Relaxed structures: TiSi3O8

In TiSi3O8, every Ti atom was replaced by Zr or Hf. Each began in the structure of TiSi3O8, and the atoms and the lattice relaxed within its symmetry.

TiSi3O8 (C2/m), relaxed in PBEsol (VASP):
{"group": "C2/m", "cell": {"a": 8.551, "b": 5.53, "c": 4.299, "beta": 90.79}, "sites": [["O", "4i", 0.1547, 0, 0.6688], ["O", "4i", 0.1549, 0.5, 0.7048], ["O", "8j", 0.1008, 0.2672, 0.2006], ["Si", "2b", 0, 0.5, 0], ["Si", "4f", 0.25, 0.25, 0.5], ["Ti", "2a", 0, 0, 0]]}

ZrSi3O8 (C2/m), relaxed in PBEsol (VASP):
{"group": "C2/m", "cell": {"a": 8.556, "b": 5.774, "c": 4.362, "beta": 92.73}, "sites": [["O", "4i", 0.1534, 0, 0.6454], ["O", "4i", 0.1618, 0.5, 0.7213], ["O", "8j", 0.1006, 0.2828, 0.21], ["Si", "2b", 0, 0.5, 0], ["Si", "4f", 0.25, 0.25, 0.5], ["Zr", "2a", 0, 0, 0]]}

HfSi3O8 (C2/m), relaxed in PBEsol (VASP):
{"group": "C2/m", "cell": {"a": 8.568, "b": 5.731, "c": 4.353, "beta": 92.28}, "sites": [["Hf", "2a", 0, 0, 0], ["O", "4i", 0.1534, 0, 0.6496], ["O", "4i", 0.1602, 0.5, 0.7174], ["O", "8j", 0.1013, 0.2801, 0.208], ["Si", "2b", 0, 0.5, 0], ["Si", "4f", 0.25, 0.25, 0.5]]}

HfSi3O8 (C2/m), held on the lattice of TiSi3O8, relaxed in PBEsol (VASP):
{"group": "C2/m", "cell": {"a": 8.549, "b": 5.532, "c": 4.302, "beta": 90.79}, "sites": [["Hf", "2a", 0, 0, 0], ["O", "4i", 0.1536, 0, 0.6507], ["O", "4i", 0.1577, 0.5, 0.7157], ["O", "8j", 0.1032, 0.2794, 0.2089], ["Si", "2b", 0, 0.5, 0], ["Si", "4f", 0.25, 0.25, 0.5]]}
